Relaxed structures: ScZrCu10

One point defect at a time was put into ScZrCu10: Cu vacancy (site 1 of 5); Cu vacancy (site 4 of 5); B interstitial. The perfect cell has 24 atoms. Its lattice was held, and the atoms relaxed.

ScZrCu10 (Pmmm), relaxed in r2SCAN:
{"group": "Pmmm", "cell": {"a": 4.056, "b": 4.831, "c": 8.354}, "sites": [["Cu", "1d", 0.5, 0, 0.5], ["Cu", "1f", 0.5, 0.5, 0], ["Cu", "2q", 0, 0, 0.332], ["Cu", "2r", 0, 0.5, 0.1655], ["Cu", "4v", 0.5, 0.2518, 0.2521], ["Sc", "1a", 0, 0, 0], ["Zr", "1g", 0, 0.5, 0.5]]}

ScZrCu10 (Pmmm), relaxed in PBEsol:
{"group": "Pmmm", "cell": {"a": 4.041, "b": 4.802, "c": 8.311}, "sites": [["Cu", "1d", 0.5, 0, 0.5], ["Cu", "1f", 0.5, 0.5, 0], ["Cu", "2q", 0, 0, 0.3321], ["Cu", "2r", 0, 0.5, 0.1656], ["Cu", "4v", 0.5, 0.2517, 0.2521], ["Sc", "1a", 0, 0, 0], ["Zr", "1g", 0, 0.5, 0.5]]}

A neutral Cu vacancy (site 1 of 5) in ScZrCu10 (Pmmm), 24-atom cell, relaxed in r2SCAN:
{"group": "Fmmm", "cell": {"a": 8.113, "b": 9.662, "c": 16.708}, "sites": [["Cu", "4a", 0, 0, 0], ["Cu", "8c", 0, 0.25, 0.25], ["Cu", "16j", 0.25, 0.25, 0.1666], ["Cu", "16m", 0, 0.1257, 0.1243], ["Cu", "16m", 0, 0.1259, 0.3849], ["Cu", "16n", 0.2472, 0, 0.4188], ["Sc", "8d", 0.25, 0, 0.25], ["Zr", "8e", 0.25, 0.25, 0]]}

A neutral Cu vacancy (site 1 of 5) in ScZrCu10 (Pmmm), 24-atom cell, relaxed in PBEsol:
{"group": "Fmmm", "cell": {"a": 8.082, "b": 9.605, "c": 16.622}, "sites": [["Cu", "4a", 0, 0, 0], ["Cu", "8c", 0, 0.25, 0.25], ["Cu", "16j", 0.25, 0.25, 0.1665], ["Cu", "16m", 0, 0.1256, 0.1243], ["Cu", "16m", 0, 0.1261, 0.386], ["Cu", "16n", 0.2474, 0, 0.419], ["Sc", "8d", 0.25, 0, 0.25], ["Zr", "8e", 0.25, 0.25, 0]]}

A neutral Cu vacancy (site 4 of 5) in ScZrCu10 (Pmmm), 24-atom cell, relaxed in r2SCAN:
{"group": "Fmm2", "cell": {"a": 8.113, "b": 9.662, "c": 16.708}, "sites": [["Cu", "4a", 0, 0, 0.1681], ["Cu", "4a", 0, 0, 0.3322], ["Cu", "4a", 0, 0, 0.8351], ["Cu", "8b", 0.25, 0.25, 0.0003], ["Cu", "8c", 0, 0.2448, 0.0831], ["Cu", "8c", 0, 0.2474, 0.4158], ["Cu", "8d", 0.2445, 0, 0.7492], ["Cu", "16e", 0.2439, 0.1233, 0.6247], ["Cu", "16e", 0.2496, 0.1243, 0.8755], ["Sc", "8c", 0, 0.244, 0.7482], ["Zr", "4a", 0, 0, 0.5043], ["Zr", "4a", 0, 0, 0.9992]]}

A neutral Cu vacancy (site 4 of 5) in ScZrCu10 (Pmmm), 24-atom cell, relaxed in PBEsol:
{"group": "Fmm2", "cell": {"a": 8.082, "b": 9.605, "c": 16.622}, "sites": [["Cu", "4a", 0, 0, 0.168], ["Cu", "4a", 0, 0, 0.3321], ["Cu", "4a", 0, 0, 0.8355], ["Cu", "8b", 0.25, 0.25, 0.0002], ["Cu", "8c", 0, 0.2439, 0.0831], ["Cu", "8c", 0, 0.2474, 0.4159], ["Cu", "8d", 0.2439, 0, 0.7492], ["Cu", "16e", 0.243, 0.1233, 0.6246], ["Cu", "16e", 0.2497, 0.1243, 0.8755], ["Sc", "8c", 0, 0.2437, 0.7482], ["Zr", "4a", 0, 0, 0.5045], ["Zr", "4a", 0, 0, 0.9992]]}

A neutral B interstitial in ScZrCu10 (Pmmm), 24-atom cell, relaxed in r2SCAN:
25
Lattice="-4.0565 4.831 0 -4.0565 -4.831 0 4.0565 0 8.3538" pbc="T T T"
Cu -4.031 -2.306 1.371
Cu -4.244 2.525 1.371
B -2.109 -0.785 1.464
Cu -6.166 0.916 1.54
Cu -2.109 1.216 1.863
Cu -2.109 3.522 2.219
Cu -4.045 -0.07 2.639
Cu -0.174 -0.07 2.639
Cu -2.109 -2.042 3.052
Cu -2.109 -4.473 3.972
Cu -2.109 0.153 4.081
Zr -3.807 2.419 4.187
Zr -0.412 2.419 4.187
Cu -4.147 0.062 5.479
Cu -0.072 0.063 5.479
Cu -2.109 -1.162 6.055
Cu 1.947 -1.107 6.065
Cu -2.109 -3.513 6.188
Cu -2.109 1.267 6.275
Cu -0.094 -2.31 6.908
Cu -0.068 2.521 6.908
Cu 1.947 -2.144 8.248
Sc 0.076 0.102 8.234
Sc 3.818 0.102 8.234
Cu -2.109 -2.138 8.293

A neutral B interstitial in ScZrCu10 (Pmmm), 24-atom cell, relaxed in PBEsol:
25
Lattice="-4.041 4.8025 0 -4.041 -4.8025 0 4.041 0 8.311" pbc="T T T"
Cu -4.011 -2.287 1.372
Cu -4.233 2.516 1.372
B -2.101 -0.792 1.48
Cu -6.142 0.903 1.512
Cu -2.101 1.212 1.824
Cu -2.101 3.499 2.229
Cu -4.035 -0.058 2.623
Cu -0.168 -0.058 2.623
Cu -2.101 -2.045 3.067
Cu -2.101 -4.438 3.961
Cu -2.101 0.178 4.04
Zr -3.779 2.41 4.168
Zr -0.423 2.41 4.168
Cu -4.129 0.062 5.448
Cu -0.074 0.062 5.448
Cu -2.101 -1.194 5.955
Cu 1.94 -1.118 6.026
Cu -2.101 -3.519 6.195
Cu -2.101 1.232 6.263
Cu -0.093 -2.299 6.872
Cu -0.068 2.504 6.872
Cu -2.101 -2.066 8.246
Cu 1.94 -2.119 8.206
Sc 0.09 0.103 8.191
Sc 3.789 0.103 8.191
